Crystal record: Zr8Ga2BC (P422)

Zr8Ga2BC was derived from Ta4GaB (P4/mcc) by replacing Ta by Zr, then replacing 50% of the B by C in an ordered pattern.

Method
The geometry is from r2SCAN (VASP, 520 eV cutoff) under symmetry constraints. Values from PBEsol (VASP) and the machine-learned potential MACE-MPA-0 follow a separate relaxation.

Computing times, on virtual CPUs of a shared Intel Xeon server
Method | k-points | One run
r2SCAN (VASP) | 5×5×6 | 4.8 min on 2 CPUs
PBEsol (VASP) | 5×5×6 | 2.1 min on 2 CPUs
OFR2 (VASP) | 5×5×6 | 3 min on 2 CPUs
LAK (VASP) | 5×5×6 | 4.1 min on 4 CPUs
HSE06 (VASP) | 6×6×6 | 60 min on 16 CPUs
MACE-MPA-0 | n/a | under 1 s on 1 CPU
One run is the wall time to compute the 12-atom cell from scratch, at fixed geometry with those k-points, plus any analysis of its bands, orbitals and charges, which differs between methods. HSE06 (VASP) takes its exact exchange from every second k-point along each axis.

The formation energy's elemental references include diamond-cubic C. Optical values are for the mean permittivity over polarisations, from direct transitions, broadened by 0.1 eV or more, and lack excitons, local fields and phonons. They have a k-mesh of their own (8×8×10), which can leave them a few per cent off. Free electrons have Gaussian fillings of 0.2 eV here, and an assumed damping of 0.1 eV. In tests on known metals, the reflectance of orange or red light was typically 5 points off, but up to 30 in coloured ones such as copper and gold. In tests on known crystals, the index and extinction at 193 nm were typically 0.1 off, and at times 0.6.

Structure
data_Zr8Ga2BC
_symmetry_space_group_name_H-M 'P422'
_symmetry_Int_Tables_number 89
_cell_length_a 6.331
_cell_length_b 6.331
_cell_length_c 5.414
_cell_angle_alpha 90
_cell_angle_beta 90
_cell_angle_gamma 90
loop_
_atom_site_label
_atom_site_fract_x
_atom_site_fract_y
_atom_site_fract_z
C1 0.5 0.5 0
B1 0.5 0.5 0.5
Ga1 0 0 0
Ga2 0 0 0.5
Zr1 0.3572 0.182 0.2474

Stability
At 0 K, MACE-MPA-0 finds no imaginary vibration at the zone centre. Its r2SCAN energy of mixing from Zr4GaB and Zr4GaC in the P4/mcc structure is +4 meV/atom.

Properties
Property | r2SCAN | PBEsol | MACE-MPA-0
Formation energy (eV/atom) | −0.410 | −0.401 | −0.373
Volume per atom (Å³) | 18.08 | 17.52 | 18.22
Reflectance at 589 nm (%) | 52.3 | 55.0 | n/a
Refractive index at 589 nm | 2.56 | 2.56 | n/a
Extinction coefficient at 193 nm | 2.42 | 2.57 | n/a
Bulk modulus (GPa) | n/a | n/a | 102

It has no band gap in r2SCAN, and the states at the Fermi level are mainly Zr d. It has none in HSE06 either.